Relaxed structures: Ca5VO6

In Ca5VO6, one O atom in 24 (site 1 of 2) was replaced by N or S. All runs used one cell of 48 atoms, in which the atoms and the lattice relaxed.

Ca5VO6 (C2/m), spin-polarized, not the ground state, relaxed in HSE06:
{"group": "C2/m", "cell": {"a": 5.771, "b": 9.995, "c": 5.762, "beta": 109.48}, "sites": [["Ca", "2a", 0, 0, 0], ["Ca", "4g", 0, 0.3358, 0], ["Ca", "4h", 0, 0.167, 0.5], ["O", "4i", 0.2407, 0.5, 0.258], ["O", "8j", 0.2425, 0.3392, 0.7449], ["V", "2d", 0, 0.5, 0.5]]}

Ca5VO6 (C2/m), spin-polarized, not the ground state, relaxed in PBEsol:
{"group": "C2/m", "cell": {"a": 5.717, "b": 9.9, "c": 5.706, "beta": 109.49}, "sites": [["Ca", "2a", 0, 0, 0], ["Ca", "4g", 0, 0.3356, 0], ["Ca", "4h", 0, 0.167, 0.5], ["O", "4i", 0.2381, 0.5, 0.2596], ["O", "8j", 0.2401, 0.3408, 0.7425], ["V", "2d", 0, 0.5, 0.5]]}

Ca5VO6 (C2/m), spin-polarized, not the ground state, relaxed in HISS:
{"group": "C2/m", "cell": {"a": 5.761, "b": 9.978, "c": 5.753, "beta": 109.48}, "sites": [["Ca", "2a", 0, 0, 0], ["Ca", "4g", 0, 0.3355, 0], ["Ca", "4h", 0, 0.167, 0.5], ["O", "4i", 0.2411, 0.5, 0.2578], ["O", "8j", 0.2428, 0.3389, 0.7451], ["V", "2d", 0, 0.5, 0.5]]}

N substituting for O (site 1 of 2) in Ca5VO6 (C2/m), 1 in 24, spin-polarized, not the ground state, relaxed in HSE06:
48
Lattice="4.8076 5.0022 -5.4279 4.8076 -5.0022 -5.4279 -6.7342 5.0022 -5.4379" pbc="T T T"
Ca 1.911 3.317 -13.58
N 3.107 5.002 -12.375
O 2.845 1.582 -12.254
O -0.041 3.388 -12.243
O -0.041 6.616 -12.243
Ca 0.968 1.635 -10.858
Ca 6.73 1.64 -10.857
Ca 0.988 5.002 -10.881
Ca 9.609 0 -10.849
Ca 3.846 3.348 -10.849
O 1.854 0 -9.458
O 7.606 0 -9.472
O 4.848 1.604 -9.471
O 1.954 3.393 -9.468
O -1.032 5.002 -9.469
O 1.954 6.611 -9.468
O -0.902 1.562 -9.443
O -0.902 8.443 -9.443
Ca 2.881 -1.663 -8.151
Ca -2.897 1.685 -8.152
Ca 2.881 1.663 -8.151
Ca -0.006 3.332 -8.151
Ca -0.006 6.672 -8.151
V 5.77 0 -8.146
Ca 5.768 3.333 -8.138
V -2.887 5.002 -8.149
V 2.884 5.002 -8.144
V -0.145 0 -8.05
O 0.903 -1.563 -6.86
O 0.903 1.563 -6.86
O 3.811 -3.386 -6.805
O 3.915 0 -6.826
O -1.962 3.42 -6.826
O 3.811 3.386 -6.805
O -4.747 5.002 -6.833
O 1.03 5.002 -6.834
Ca 4.809 -1.635 -5.433
Ca 1.911 0 -5.426
Ca 4.809 1.635 -5.433
Ca -0.962 1.654 -5.421
Ca -3.84 3.367 -5.431
Ca 1.923 3.362 -5.43
Ca -0.961 5.002 -5.435
O 2.911 -1.606 -4.061
O 2.911 1.606 -4.061
O -0.066 0 -4.01
O 0.04 3.398 -4.043
Ca 0.96 1.669 -2.71

N substituting for O (site 1 of 2) in Ca5VO6 (C2/m), 1 in 24, spin-polarized, not the ground state, relaxed in PBEsol:
48
Lattice="4.7657 4.9549 -5.3775 4.7657 -4.9549 -5.3775 -6.6732 4.9549 -5.3854" pbc="T T T"
Ca 1.893 3.281 -13.454
N 3.084 4.955 -12.255
O 2.814 1.553 -12.155
O -0.049 3.372 -12.142
O -0.049 6.538 -12.142
Ca 9.524 0 -10.751
Ca 0.963 1.624 -10.757
Ca 6.672 1.629 -10.757
Ca 0.981 4.955 -10.778
Ca 3.815 3.307 -10.744
O 1.85 0 -9.382
O 7.523 0 -9.369
O -0.896 1.541 -9.352
O 4.817 1.571 -9.365
O 1.947 3.375 -9.364
O -1.041 4.955 -9.368
O 1.947 6.534 -9.364
O -0.896 8.369 -9.352
Ca 2.858 -1.646 -8.074
V 5.721 0 -8.069
Ca 2.858 1.646 -8.074
Ca -2.873 1.673 -8.077
Ca -0.004 3.3 -8.074
Ca 5.717 3.302 -8.062
V -2.859 4.955 -8.072
V 2.858 4.955 -8.069
Ca -0.004 6.61 -8.074
V -0.146 0 -7.971
O 3.768 -3.372 -6.759
O 0.892 -1.544 -6.793
O 3.9 0 -6.772
O 0.892 1.544 -6.793
O -1.952 3.401 -6.778
O 3.768 3.372 -6.759
O -4.683 4.955 -6.776
O 1.042 4.955 -6.781
Ca 4.767 -1.623 -5.381
Ca 1.895 0 -5.373
Ca -0.951 1.648 -5.367
Ca 4.767 1.623 -5.381
Ca -3.803 3.331 -5.38
Ca 1.907 3.326 -5.38
Ca -0.948 4.955 -5.384
O 2.894 -1.574 -4.007
O -0.087 0 -3.967
O 2.894 1.574 -4.007
O 0.052 3.384 -3.987
Ca 0.952 1.653 -2.684

N substituting for O (site 1 of 2) in Ca5VO6 (C2/m), 1 in 24, spin-polarized, not the ground state, relaxed in r2SCAN:
48
Lattice="4.8032 4.9963 -5.4221 4.8032 -4.9963 -5.4221 -6.7259 4.9963 -5.4302" pbc="T T T"
Ca 1.909 3.31 -13.566
N 3.106 4.996 -12.359
O 2.843 1.578 -12.244
O -0.04 3.388 -12.233
O -0.04 6.605 -12.233
Ca 0.986 4.996 -10.866
Ca 9.6 0 -10.839
Ca 0.968 1.637 -10.845
Ca 6.725 1.642 -10.847
Ca 3.845 3.337 -10.835
O 1.857 0 -9.451
O 7.597 0 -9.457
O 4.846 1.598 -9.455
O 1.955 3.392 -9.453
O -1.033 4.996 -9.455
O 1.955 6.601 -9.453
O -0.904 1.565 -9.434
O -0.904 8.428 -9.434
Ca 2.879 -1.66 -8.141
V 5.766 0 -8.136
Ca -2.895 1.686 -8.144
Ca 2.879 1.66 -8.141
Ca -0.005 3.328 -8.141
Ca 5.762 3.33 -8.129
V -2.883 4.996 -8.139
V 2.881 4.996 -8.135
Ca -0.005 6.664 -8.141
V -0.143 0 -8.041
O 3.806 -3.386 -6.803
O 0.904 -1.567 -6.848
O 3.915 0 -6.82
O 0.904 1.567 -6.848
O -1.96 3.418 -6.822
O 3.806 3.386 -6.803
O -4.736 4.996 -6.825
O 1.034 4.996 -6.828
Ca 4.805 -1.637 -5.426
Ca 1.91 0 -5.42
Ca 4.805 1.637 -5.426
Ca -0.958 1.659 -5.413
Ca -3.835 3.359 -5.423
Ca 1.921 3.354 -5.425
Ca -0.957 4.996 -5.429
O 2.91 -1.6 -4.052
O 2.91 1.6 -4.052
O -0.071 0 -4.007
O 0.043 3.398 -4.033
Ca 0.959 1.667 -2.707

N substituting for O (site 1 of 2) in Ca5VO6 (C2/m), 1 in 24, spin-polarized, not the ground state, relaxed in HISS:
48
Lattice="4.7969 4.9925 -5.4177 4.7969 -4.9925 -5.4177 -6.7208 4.9925 -5.4292" pbc="T T T"
Ca 1.907 3.315 -13.555
N 3.103 4.993 -12.357
O 2.839 1.581 -12.228
O -0.041 3.379 -12.22
O -0.041 6.606 -12.22
Ca 0.986 4.993 -10.863
Ca 9.588 0 -10.83
Ca 0.962 1.637 -10.839
Ca 6.713 1.641 -10.838
Ca 3.837 3.341 -10.833
O 7.591 0 -9.457
O 4.833 1.603 -9.455
O 1.947 3.384 -9.453
O -1.028 4.993 -9.454
O 1.947 6.601 -9.453
O 1.831 0 -9.427
O -0.899 1.559 -9.427
O -0.899 8.426 -9.427
Ca 2.874 -1.661 -8.135
V 5.757 0 -8.13
Ca -2.89 1.678 -8.138
Ca 2.874 1.661 -8.135
Ca -0.007 3.327 -8.136
Ca 5.755 3.327 -8.123
V -2.883 4.993 -8.135
V 2.877 4.993 -8.13
Ca -0.007 6.658 -8.136
V -0.137 0 -8.042
O 0.902 -1.561 -6.85
O 0.902 1.561 -6.85
O 3.803 -3.377 -6.791
O 3.904 0 -6.812
O -1.958 3.411 -6.81
O 3.803 3.377 -6.791
O -4.74 4.993 -6.821
O 1.022 4.993 -6.819
Ca 4.799 -1.636 -5.421
Ca 1.908 0 -5.418
Ca 4.799 1.636 -5.421
Ca -0.96 1.651 -5.415
Ca -3.835 3.356 -5.421
Ca 1.917 3.352 -5.42
Ca -0.962 4.993 -5.424
O 2.903 -1.606 -4.055
O 2.903 1.606 -4.055
O -0.063 0 -4.004
O 0.036 3.39 -4.038
Ca 0.958 1.666 -2.706

S substituting for O (site 1 of 2) in Ca5VO6 (C2/m), 1 in 24, spin-polarized, not the ground state, relaxed in HSE06:
48
Lattice="4.841 5.0391 -5.4749 4.841 -5.0391 -5.4749 -6.7973 5.0391 -5.4995" pbc="T T T"
Ca 1.823 3.227 -13.799
O 2.852 1.584 -12.373
O -0.075 3.403 -12.375
S 2.993 5.039 -12.411
O -0.075 6.675 -12.375
Ca 6.777 1.637 -10.987
Ca 0.966 1.671 -10.984
Ca -1.945 0 -10.942
Ca 0.851 5.039 -10.879
Ca 3.926 3.268 -10.816
O 1.901 0 -9.575
O 7.662 0 -9.573
O -0.93 1.652 -9.625
O -0.93 8.426 -9.625
O 4.891 1.6 -9.536
O 1.959 3.403 -9.531
O -1.086 5.039 -9.549
O 1.959 6.675 -9.531
V 0.117 0 -8.323
Ca -3.018 1.812 -8.324
Ca 2.902 -1.677 -8.196
V 5.815 0 -8.221
Ca 2.902 1.677 -8.196
Ca -0.03 3.328 -8.215
Ca 5.799 3.377 -8.184
V -2.921 5.039 -8.235
V 2.888 5.039 -8.214
Ca -0.03 6.751 -8.215
O 3.839 -3.422 -6.871
O 0.968 -1.648 -6.882
O 3.94 0 -6.896
O 0.968 1.648 -6.882
O 3.839 3.422 -6.871
O -1.989 3.455 -6.898
O -4.78 5.039 -6.909
O 1.015 5.039 -6.902
Ca 4.832 -1.648 -5.497
Ca 1.899 0 -5.493
Ca 4.832 1.648 -5.497
Ca -3.875 3.368 -5.509
Ca 1.936 3.402 -5.512
Ca -0.981 5.039 -5.497
Ca -0.915 1.771 -5.341
O 2.902 -1.588 -4.115
O 2.902 1.588 -4.115
O 0.05 3.439 -4.061
O -0.073 0 -4.028
Ca 0.958 1.662 -2.709

S substituting for O (site 1 of 2) in Ca5VO6 (C2/m), 1 in 24, spin-polarized, not the ground state, relaxed in PBEsol:
48
Lattice="4.7946 4.9874 -5.4194 4.7946 -4.9874 -5.4194 -6.732 4.9874 -5.4437" pbc="T T T"
Ca 1.805 3.193 -13.656
O 2.815 1.551 -12.264
O -0.081 3.386 -12.26
S 2.981 4.987 -12.29
O -0.081 6.589 -12.26
Ca 6.712 1.623 -10.875
Ca 0.958 1.654 -10.871
Ca -1.928 0 -10.831
Ca 0.847 4.987 -10.772
Ca 3.887 3.23 -10.702
O 1.874 0 -9.477
O 7.572 0 -9.461
O -0.911 1.617 -9.511
O -0.911 8.358 -9.511
O 4.857 1.565 -9.423
O 1.951 3.388 -9.422
O -1.094 4.987 -9.441
O 1.951 6.587 -9.422
V 0.11 0 -8.237
Ca -2.99 1.794 -8.237
V -2.895 4.987 -8.154
Ca 2.873 -1.659 -8.115
V 5.759 0 -8.138
Ca 2.873 1.659 -8.115
Ca -0.029 3.296 -8.133
Ca 5.745 3.341 -8.102
V 2.864 4.987 -8.131
Ca -0.029 6.679 -8.133
O 3.794 -3.402 -6.813
O 0.945 -1.615 -6.828
O 3.92 0 -6.836
O 0.945 1.615 -6.828
O -1.979 3.437 -6.845
O 3.794 3.402 -6.813
O -4.717 4.987 -6.845
O 1.024 4.987 -6.843
Ca -3.836 3.334 -5.451
Ca 1.917 3.364 -5.455
Ca 4.784 -1.632 -5.44
Ca 1.875 0 -5.442
Ca 4.784 1.632 -5.44
Ca -0.969 4.987 -5.44
Ca -0.907 1.757 -5.282
O 2.879 -1.553 -4.067
O 2.879 1.553 -4.067
O -0.091 0 -3.981
O 0.062 3.422 -4.004
Ca 0.951 1.646 -2.683

S substituting for O (site 1 of 2) in Ca5VO6 (C2/m), 1 in 24, spin-polarized, not the ground state, relaxed in r2SCAN:
48
Lattice="4.8357 5.0323 -5.4685 4.8357 -5.0323 -5.4685 -6.7892 5.0323 -5.4926" pbc="T T T"
Ca 1.822 3.222 -13.783
O 2.848 1.579 -12.363
O -0.075 3.402 -12.362
S 2.994 5.032 -12.395
O -0.075 6.662 -12.362
Ca 6.77 1.638 -10.973
Ca 0.966 1.671 -10.97
Ca -1.942 0 -10.93
Ca 0.85 5.032 -10.865
Ca 3.922 3.259 -10.802
O 1.898 0 -9.565
O 7.652 0 -9.558
O -0.927 1.647 -9.609
O -0.927 8.418 -9.609
O 4.89 1.592 -9.518
O 1.959 3.403 -9.516
O -1.09 5.032 -9.534
O 1.959 6.662 -9.516
V 0.114 0 -8.313
Ca -3.014 1.81 -8.314
Ca 2.899 -1.674 -8.187
V 5.81 0 -8.21
Ca 2.899 1.674 -8.187
Ca -0.029 3.325 -8.206
Ca 5.794 3.372 -8.175
V -2.919 5.032 -8.226
V 2.886 5.032 -8.204
Ca -0.029 6.74 -8.206
O 3.834 -3.421 -6.867
O 0.964 -1.643 -6.878
O 3.939 0 -6.889
O 0.964 1.643 -6.878
O 3.834 3.421 -6.867
O -1.988 3.454 -6.894
O -4.771 5.032 -6.9
O 1.018 5.032 -6.896
Ca 4.825 -1.648 -5.49
Ca 1.894 0 -5.49
Ca 4.825 1.648 -5.49
Ca -3.869 3.362 -5.501
Ca 1.934 3.395 -5.505
Ca -0.978 5.032 -5.489
Ca -0.914 1.773 -5.334
O 2.898 -1.581 -4.11
O 2.898 1.581 -4.11
O -0.077 0 -4.023
O 0.055 3.44 -4.05
Ca 0.958 1.66 -2.707

S substituting for O (site 1 of 2) in Ca5VO6 (C2/m), 1 in 24, spin-polarized, not the ground state, relaxed in HISS:
48
Lattice="4.8332 5.0311 -5.4669 4.8332 -5.0311 -5.4669 -6.7845 5.0311 -5.4898" pbc="T T T"
Ca 1.824 3.224 -13.78
O 2.851 1.586 -12.351
O -0.072 3.395 -12.354
S 2.982 5.031 -12.386
O -0.072 6.667 -12.354
Ca 6.767 1.637 -10.969
Ca 0.967 1.672 -10.967
Ca -1.939 0 -10.928
Ca 0.847 5.031 -10.859
Ca 3.921 3.26 -10.803
O 1.901 0 -9.561
O 7.654 0 -9.56
O -0.929 1.652 -9.611
O -0.929 8.41 -9.611
O 4.883 1.6 -9.522
O 1.955 3.394 -9.517
O -1.082 5.031 -9.533
O 1.955 6.668 -9.517
V 0.117 0 -8.311
Ca -3.009 1.807 -8.313
Ca 2.899 -1.675 -8.184
V 5.807 0 -8.207
Ca 2.899 1.675 -8.184
Ca -0.028 3.324 -8.201
Ca 5.791 3.372 -8.173
V -2.916 5.031 -8.222
V 2.884 5.031 -8.203
Ca -0.028 6.738 -8.201
O 3.834 -3.414 -6.86
O 0.968 -1.648 -6.869
O 3.931 0 -6.884
O 0.968 1.648 -6.869
O -1.982 3.445 -6.884
O 3.834 3.414 -6.86
O -4.772 5.031 -6.897
O 1.012 5.031 -6.89
Ca 4.823 -1.649 -5.489
Ca 1.897 0 -5.485
Ca 4.823 1.649 -5.489
Ca -3.866 3.359 -5.5
Ca 1.933 3.394 -5.503
Ca -0.978 5.031 -5.487
Ca -0.912 1.771 -5.336
O 2.897 -1.589 -4.109
O 2.897 1.589 -4.109
O 0.05 3.431 -4.056
O -0.069 0 -4.023
Ca 0.957 1.659 -2.706
